Relaxed structures: AuAgSn3

In AuAgSn3, every Sn atom was replaced by In or Sb. Each began in the structure of AuAgSn3, and the atoms and the lattice relaxed within its symmetry.

AuAgSn3 (C2), relaxed in PBEsol (VASP):
{"group": "C2", "cell": {"a": 6.363, "b": 11.76, "c": 6.348, "beta": 94.86}, "sites": [["Ag", "4c", 0.1755, 0.1322, 0.6799], ["Au", "2a", 0, 0.0024, 0], ["Au", "2b", 0, 0.5065, 0.5], ["Sn", "4c", 0.1704, 0.8542, 0.3363], ["Sn", "4c", 0.1719, 0.397, 0.1717], ["Sn", "4c", 0.2341, 0.6523, 0.7713]]}

AuAgIn3 (C2), held on the lattice of AuAgSn3, relaxed in PBEsol (VASP):
{"group": "C2", "cell": {"a": 6.362, "b": 11.758, "c": 6.349, "beta": 94.85}, "sites": [["Ag", "4c", 0.1776, 0.1277, 0.6781], ["Au", "2a", 0, 0.0084, 0], ["Au", "2b", 0, 0.5064, 0.5], ["In", "4c", 0.1738, 0.3968, 0.1708], ["In", "4c", 0.1815, 0.8517, 0.3186], ["In", "4c", 0.223, 0.6565, 0.7759]]}
